Computed properties of Pt4AgTi4Cu (Pmm2)

Pt4AgTi4Cu was built from Pt4AgCu5 (Pmmm) by replacing 80% of the Cu by Ti in an ordered pattern.

r2SCAN: meta-GGA DFT (our DFT code), gave the structure
HSE06: hybrid DFT (our DFT code), relaxed for itself
PBEsol: plane-wave DFT (our DFT code), relaxed for itself
MACE-MPA-0: machine-learned potential, relaxed for itself

Computing times, on virtual CPUs of a shared AMD EPYC server
Method | k-points | One run
r2SCAN (our DFT code) | 13×10×3 | 2.7 min on 1 CPU
PBEsol (our DFT code) | 13×10×3 | 2 min on 1 CPU
MS-PBEl (VASP) | 13×10×3 | not given
HSE06 (our DFT code) | 12×10×3 | 83 s on 12 CPUs
MACE-MPA-0 | n/a | under 1 s on 1 CPU
One run is the wall time to compute the 10-atom cell from scratch, at fixed geometry with those k-points, plus any analysis of its bands, orbitals and charges, which differs between methods.

HSE06 tends to make a metal's bands too wide and its moments too large, so a GGA is often nearer to measurement. The density of states is a broadened average over interpolated bands, and can be 20% or more from the value at the Fermi level itself.

The crystal is orthorhombic, Pmm2 (No. 25), with a = 2.783 Å, b = 3.780 Å, c = 14.493 Å. Its sites are Ti 1d (1/2, 1/2, 0.0095), 1d (1/2, 1/2, 0.8056), 1d (1/2, 1/2, 0.3824), 1d (1/2, 1/2, 0.6063); Cu 1d (1/2, 1/2, 0.1963); Ag 1a (0, 0, 0.4953); Pt 1a (0, 0, 0.1028), 1a (0, 0, 0.9057), 1a (0, 0, 0.2916), 1a (0, 0, 0.7045).

At 0 K, r2SCAN finds no imaginary vibration at the zone centre.

Property | r2SCAN | HSE06 | PBEsol | MACE-MPA-0
Formation energy (eV/atom) | −0.664 | −0.677 | −0.643 | −0.629
Volume per atom (Å³) | 15.25 | 15.21 | 14.89 | 15.57
Bulk modulus (GPa) | n/a | n/a | 192 | 170
Density of states within 0.4 eV of E_F (states/eV per atom) | 0.86 | 0.65 | 0.89 | n/a
Shear modulus (GPa) | n/a | n/a | 73 | 56
Debye temperature from elasticity (K) | n/a | n/a | 324 | 287

It has no band gap in r2SCAN, and the states at the Fermi level are mainly Ti d. It has none in HSE06 either.